Relaxed structures: Ta4Mo3

A uniaxial stress strained Ta4Mo3 along [100]. Positive strain is tensile. The atoms and the rest of the lattice relaxed, so that the only stress is the imposed one.

Ta4Mo3 (I4/mmm), relaxed in r2SCAN (VASP):
{"group": "I4/mmm", "cell": {"a": 3.229, "c": 22.657}, "sites": [["Mo", "2a", 0, 0, 0], ["Mo", "4e", 0, 0, 0.1424], ["Ta", "4e", 0, 0, 0.289], ["Ta", "4e", 0, 0, 0.4293]]}

Ta4Mo3 (I4/mmm), relaxed in r2SCAN-L (VASP):
{"group": "I4/mmm", "cell": {"a": 3.238, "c": 22.721}, "sites": [["Mo", "2a", 0, 0, 0], ["Mo", "4e", 0, 0, 0.1424], ["Ta", "4e", 0, 0, 0.2889], ["Ta", "4e", 0, 0, 0.4293]]}

Ta4Mo3 (I4/mmm), relaxed in revTPSS (VASP):
{"group": "I4/mmm", "cell": {"a": 3.213, "c": 22.525}, "sites": [["Mo", "2a", 0, 0, 0], ["Mo", "4e", 0, 0, 0.1424], ["Ta", "4e", 0, 0, 0.2887], ["Ta", "4e", 0, 0, 0.4293]]}

Ta4Mo3 (I4/mmm), -2% uniaxial strain along [100], relaxed in r2SCAN (VASP):
{"group": "Immm", "cell": {"a": 3.165, "b": 3.252, "c": 22.803}, "sites": [["Mo", "2a", 0, 0, 0], ["Mo", "4i", 0, 0, 0.1422], ["Ta", "4i", 0, 0, 0.289], ["Ta", "4i", 0, 0, 0.4293]]}

Ta4Mo3 (I4/mmm), -2% uniaxial strain along [100], relaxed in PBEsol (VASP):
{"group": "Immm", "cell": {"a": 3.142, "b": 3.228, "c": 22.616}, "sites": [["Mo", "2a", 0, 0, 0], ["Mo", "4i", 0, 0, 0.1423], ["Ta", "4i", 0, 0, 0.2887], ["Ta", "4i", 0, 0, 0.4293]]}

Ta4Mo3 (I4/mmm), -2% uniaxial strain along [100], relaxed in r2SCAN-L (VASP):
{"group": "Immm", "cell": {"a": 3.173, "b": 3.26, "c": 22.87}, "sites": [["Mo", "2a", 0, 0, 0], ["Mo", "4i", 0, 0, 0.1422], ["Ta", "4i", 0, 0, 0.2889], ["Ta", "4i", 0, 0, 0.4293]]}

Ta4Mo3 (I4/mmm), -2% uniaxial strain along [100], relaxed in revTPSS (VASP):
{"group": "Immm", "cell": {"a": 3.149, "b": 3.236, "c": 22.668}, "sites": [["Mo", "2a", 0, 0, 0], ["Mo", "4i", 0, 0, 0.1423], ["Ta", "4i", 0, 0, 0.2886], ["Ta", "4i", 0, 0, 0.4292]]}

Ta4Mo3 (I4/mmm), -1% uniaxial strain along [100], relaxed in r2SCAN (VASP):
{"group": "Immm", "cell": {"a": 3.197, "b": 3.241, "c": 22.729}, "sites": [["Mo", "2a", 0, 0, 0], ["Mo", "4i", 0, 0, 0.1423], ["Ta", "4i", 0, 0, 0.289], ["Ta", "4i", 0, 0, 0.4293]]}

Ta4Mo3 (I4/mmm), -1% uniaxial strain along [100], relaxed in PBEsol (VASP):
{"group": "Immm", "cell": {"a": 3.174, "b": 3.218, "c": 22.543}, "sites": [["Mo", "2a", 0, 0, 0], ["Mo", "4i", 0, 0, 0.1423], ["Ta", "4i", 0, 0, 0.2887], ["Ta", "4i", 0, 0, 0.4293]]}

Ta4Mo3 (I4/mmm), -1% uniaxial strain along [100], relaxed in r2SCAN-L (VASP):
{"group": "Immm", "cell": {"a": 3.205, "b": 3.25, "c": 22.795}, "sites": [["Mo", "2a", 0, 0, 0], ["Mo", "4i", 0, 0, 0.1423], ["Ta", "4i", 0, 0, 0.2889], ["Ta", "4i", 0, 0, 0.4293]]}

Ta4Mo3 (I4/mmm), -1% uniaxial strain along [100], relaxed in revTPSS (VASP):
{"group": "Immm", "cell": {"a": 3.181, "b": 3.226, "c": 22.596}, "sites": [["Mo", "2a", 0, 0, 0], ["Mo", "4i", 0, 0, 0.1424], ["Ta", "4i", 0, 0, 0.2887], ["Ta", "4i", 0, 0, 0.4292]]}

Ta4Mo3 (I4/mmm), +1% uniaxial strain along [100], relaxed in r2SCAN (VASP):
{"group": "Immm", "cell": {"a": 3.217, "b": 3.262, "c": 22.589}, "sites": [["Mo", "2a", 0, 0, 0], ["Mo", "4i", 0, 0, 0.1425], ["Ta", "4i", 0, 0, 0.289], ["Ta", "4i", 0, 0, 0.4293]]}

Ta4Mo3 (I4/mmm), +1% uniaxial strain along [100], relaxed in PBEsol (VASP):
{"group": "Immm", "cell": {"a": 3.195, "b": 3.238, "c": 22.406}, "sites": [["Mo", "2a", 0, 0, 0], ["Mo", "4i", 0, 0, 0.1425], ["Ta", "4i", 0, 0, 0.2887], ["Ta", "4i", 0, 0, 0.4293]]}

Ta4Mo3 (I4/mmm), +1% uniaxial strain along [100], relaxed in r2SCAN-L (VASP):
{"group": "Immm", "cell": {"a": 3.225, "b": 3.27, "c": 22.651}, "sites": [["Mo", "2a", 0, 0, 0], ["Mo", "4i", 0, 0, 0.1424], ["Ta", "4i", 0, 0, 0.2889], ["Ta", "4i", 0, 0, 0.4293]]}

Ta4Mo3 (I4/mmm), +1% uniaxial strain along [100], relaxed in revTPSS (VASP):
{"group": "Immm", "cell": {"a": 3.201, "b": 3.245, "c": 22.459}, "sites": [["Mo", "2a", 0, 0, 0], ["Mo", "4i", 0, 0, 0.1425], ["Ta", "4i", 0, 0, 0.2887], ["Ta", "4i", 0, 0, 0.4293]]}

Ta4Mo3 (I4/mmm), +2% uniaxial strain along [100], relaxed in r2SCAN (VASP):
{"group": "Immm", "cell": {"a": 3.206, "b": 3.294, "c": 22.527}, "sites": [["Mo", "2a", 0, 0, 0], ["Mo", "4i", 0, 0, 0.1425], ["Ta", "4i", 0, 0, 0.289], ["Ta", "4i", 0, 0, 0.4293]]}

Ta4Mo3 (I4/mmm), +2% uniaxial strain along [100], relaxed in PBEsol (VASP):
{"group": "Immm", "cell": {"a": 3.184, "b": 3.27, "c": 22.347}, "sites": [["Mo", "2a", 0, 0, 0], ["Mo", "4i", 0, 0, 0.1425], ["Ta", "4i", 0, 0, 0.2887], ["Ta", "4i", 0, 0, 0.4293]]}

Ta4Mo3 (I4/mmm), +2% uniaxial strain along [100], relaxed in r2SCAN-L (VASP):
{"group": "Immm", "cell": {"a": 3.214, "b": 3.302, "c": 22.586}, "sites": [["Mo", "2a", 0, 0, 0], ["Mo", "4i", 0, 0, 0.1424], ["Ta", "4i", 0, 0, 0.2889], ["Ta", "4i", 0, 0, 0.4293]]}

Ta4Mo3 (I4/mmm), +2% uniaxial strain along [100], relaxed in revTPSS (VASP):
{"group": "Immm", "cell": {"a": 3.19, "b": 3.278, "c": 22.399}, "sites": [["Mo", "2a", 0, 0, 0], ["Mo", "4i", 0, 0, 0.1425], ["Ta", "4i", 0, 0, 0.2886], ["Ta", "4i", 0, 0, 0.4293]]}

Ta4Mo3 (I4/mmm), +2% uniaxial strain along [100], other dimensions held, relaxed in r2SCAN (VASP):
{"group": "Immm", "cell": {"a": 3.229, "b": 3.294, "c": 22.656}, "sites": [["Mo", "2a", 0, 0, 0], ["Mo", "4i", 0, 0, 0.1425], ["Ta", "4i", 0, 0, 0.2891], ["Ta", "4i", 0, 0, 0.4293]]}

Ta4Mo3 (I4/mmm), +2% uniaxial strain along [100], other dimensions held, relaxed in PBEsol (VASP):
{"group": "Immm", "cell": {"a": 3.206, "b": 3.27, "c": 22.472}, "sites": [["Mo", "2a", 0, 0, 0], ["Mo", "4i", 0, 0, 0.1425], ["Ta", "4i", 0, 0, 0.2888], ["Ta", "4i", 0, 0, 0.4293]]}

Ta4Mo3 (I4/mmm), +2% uniaxial strain along [100], other dimensions held, relaxed in r2SCAN-L (VASP):
{"group": "Immm", "cell": {"a": 3.238, "b": 3.302, "c": 22.721}, "sites": [["Mo", "2a", 0, 0, 0], ["Mo", "4i", 0, 0, 0.1424], ["Ta", "4i", 0, 0, 0.289], ["Ta", "4i", 0, 0, 0.4293]]}

Ta4Mo3 (I4/mmm), +2% uniaxial strain along [100], other dimensions held, relaxed in revTPSS (VASP):
{"group": "Immm", "cell": {"a": 3.213, "b": 3.278, "c": 22.525}, "sites": [["Mo", "2a", 0, 0, 0], ["Mo", "4i", 0, 0, 0.1425], ["Ta", "4i", 0, 0, 0.2887], ["Ta", "4i", 0, 0, 0.4293]]}
